Crystal record: HfZrGe2O8 (P422)

This crystal was built from HfZrTi2O8 (P222; itself made from ZrO2 by substitution) by replacing Ti by Ge.

Method
PBEsol: plane-wave DFT (VASP), gave the structure
PET-OMat-S: machine-learned potential, relaxed for itself

Computing times, on virtual CPUs of a shared server
Method | k-points | One run
PBEsol (VASP) | 6×6×6 | 3.4 min on 1 CPU
PET-OMat-S | n/a | under 1 s on 1 CPU
One run is the wall time to compute the 12-atom cell from scratch, at fixed geometry with those k-points, plus any analysis of its bands, orbitals and charges, which differs between methods.

In PBEsol, the conduction edge lies off the points of symmetry and was only roughly located, which at times puts the electron mass 10% or more off.

Structure
data_HfZrGe2O8
_symmetry_space_group_name_H-M 'P422'
_symmetry_Int_Tables_number 89
_cell_length_a 5.098
_cell_length_b 5.098
_cell_length_c 4.692
_cell_angle_alpha 90
_cell_angle_beta 90
_cell_angle_gamma 90
loop_
_atom_site_label
_atom_site_fract_x
_atom_site_fract_y
_atom_site_fract_z
O1 0.1841 0.313 0.2543
Ge1 0 0.5 0
Zr1 0.5 0.5 0.5
Hf1 0 0 0.5

Hf has 8 O at 2.18 Å; Zr has 8 O at 2.20 Å; Ge has 4 O at 1.79 Å.

Stability
At 0 K, PET-OMat-S finds no imaginary vibration at the zone centre.

Properties
Property | PBEsol | PET-OMat-S
Band gap (eV) | 3.67 | n/a
Formation energy (eV/atom) | −2.684 | n/a
Volume per atom (Å³) | 10.16 | 10.50
Bulk modulus (GPa) | n/a | 220
Harmonic-mean electron mass (m_e) | 1.232 | n/a

In PBEsol the gap is nearly direct; the valence edge is mainly O p; the conduction edge is mainly Zr d.